Computed properties of Pt8SnGe (C2/m)

Pt8SnGe was derived from Pd4Si (Cmmm) by replacing Si by Sn, then replacing 50% of the Sn by Ge in an ordered pattern, then replacing Pd by Pt.

How was it computed?
r2SCAN: meta-GGA DFT, gave the structure
HSE06: hybrid DFT, relaxed for itself
PBEsol: plane-wave DFT, relaxed for itself
MACE-MPA-0: machine-learned potential, relaxed for itself

Computing times, on virtual CPUs of a shared AMD EPYC server
Method | k-points | One run
r2SCAN | 6×6×6 | 98 s on 1 CPU
PBEsol | 6×6×6 | 68 s on 1 CPU
r2SCAN (second run) | 6×6×6 | 61 s on 1 CPU
HSE03 | 6×6×6 | 84 s on 8 CPUs
HSE06 | 6×6×6 | 77 s on 8 CPUs
MACE-MPA-0 | n/a | under 1 s on 1 CPU
One run is the wall time to compute the 10-atom cell from scratch, at fixed geometry with those k-points, plus any analysis of its bands, orbitals and charges, which differs between methods.

HSE06 tends to make a metal's bands too wide and its moments too large, so a GGA is often nearer to measurement. The density of states is a broadened average over interpolated bands, and can be 20% or more from the value at the Fermi level itself.

What does the calculation predict?
Formation energy (eV/atom): r2SCAN gives −0.205, HSE06 gives −0.295, PBEsol gives −0.170, MACE-MPA-0 gives −0.198
Volume per atom (Å³): r2SCAN gives 17.01, HSE06 gives 16.87, PBEsol gives 16.78, MACE-MPA-0 gives 17.40
Bulk modulus (GPa): PBEsol gives 209, MACE-MPA-0 gives 189
Density of states at E_F (states/eV per atom): r2SCAN gives 0.47, HSE06 gives 0.37, PBEsol gives 0.53
Shear modulus (GPa): PBEsol gives 57, MACE-MPA-0 gives 49
Debye temperature from elasticity (K): PBEsol gives 238, MACE-MPA-0 gives 222

It has no band gap in r2SCAN, and the states at the Fermi level are mainly Pt d. It has none in HSE03 or HSE06 either.

What is known of its stability?
At 0 K, r2SCAN finds no imaginary vibration at the zone centre.

Where are the atoms?
The crystal is monoclinic, C2/m (No. 12), with a = 7.854 Å, b = 7.633 Å, c = 5.998 Å, β = 108.9°. Its sites are Ge 2a (0, 0, 0); Sn 2b (0, 1/2, 0); Pt 4i (0.168, 0, 0.691), 4i (0.329, 0, 0.323), 8j (0.080, 0.244, 0.315).